Relaxed structures: NiSi2

One point defect at a time was put into NiSi2: Ni vacancy; Si-on-Ni antisite; C interstitial. The perfect cell has 24 atoms. Its lattice was held, and the atoms relaxed.

A neutral C interstitial in NiSi2 (Fm-3m), 24-atom cell, relaxed in PBEsol (VASP):
25
Lattice="0 5.3912 5.3912 5.3912 0 5.3912 5.3912 5.3912 0" pbc="T T T"
Si 1.571 1.081 1.06
Si 3.956 4.033 1.365
C 1.52 2.241 2.409
Ni 5.321 2.681 2.683
Ni 2.608 5.375 2.77
Si 6.761 4.028 3.988
Si 4.045 6.688 4.021
Si 3.989 1.365 4.064
Si 4.013 4.049 4.055
Si 1.218 4.095 4.123
Si 6.817 6.797 4.05
Ni 5.494 5.386 5.326
Ni 8.022 8.148 5.419
Ni 10.67 5.45 5.487
Si 4.084 4.059 6.645
Si 4.103 6.705 6.665
Si 6.742 6.719 6.751
Si 9.344 6.782 6.806
Si 6.686 9.412 6.785
Si 6.814 3.904 6.855
Ni 2.786 5.309 8.035
Ni 10.511 8.22 8.169
Si 6.656 6.758 9.407
Si 9.388 9.516 9.522
Ni 8.107 8.057 10.66
